Relaxed structures: AlBN2

Films of AlBN2 with (11-20) faces were cut to different thicknesses. Each has the bulk's composition, and bare surfaces. Indices refer to the conventional cell of the ordered crystal (R3m). On the cubic axes of the simpler crystal in which B and Al aren't told apart, (11-20) is of the type {110}. The in-plane lattice was held at the bulk's, and all atoms relaxed.

The (11-20) surface of AlBN2 (R3m), 4.3 Å film, relaxed in PBEsol (VASP):
12
Lattice="4.9521 0 0 -1.6365 4.6512 0 0 0 15.8468" pbc="T T F"
N 3.914 0.518 6.386
Al -0.781 2.296 6.521
N 0.862 3.062 6.639
B 1.055 4.521 6.793
Al 4.935 0.028 7.923
N 1.751 0.669 7.923
B 1.652 2.385 7.923
N 3.104 2.867 7.923
B 1.055 4.521 9.054
N 0.862 3.062 9.208
Al -0.781 2.296 9.326
N 3.914 0.518 9.461

The (11-20) surface of AlBN2 (R3m), 7.1 Å film, relaxed in PBEsol (VASP):
20
Lattice="4.9521 0 0 -1.6365 4.6512 0 0 0 18.6935" pbc="T T F"
N 3.879 0.498 6.36
Al -0.775 2.265 6.517
N 0.833 3.057 6.784
B 1.038 4.533 6.898
Al 0 0.013 7.816
N 3.127 2.859 7.87
N 1.773 0.646 7.958
B 1.679 2.389 7.966
B 2.556 0.027 9.347
N 4.01 0.527 9.347
Al -0.825 2.357 9.347
N 0.981 2.943 9.347
N 1.773 0.646 10.736
B 1.679 2.389 10.728
N 3.127 2.859 10.823
Al 0 0.013 10.877
B 1.038 4.533 11.795
N 0.833 3.057 11.909
Al -0.775 2.265 12.177
N 3.879 0.498 12.333
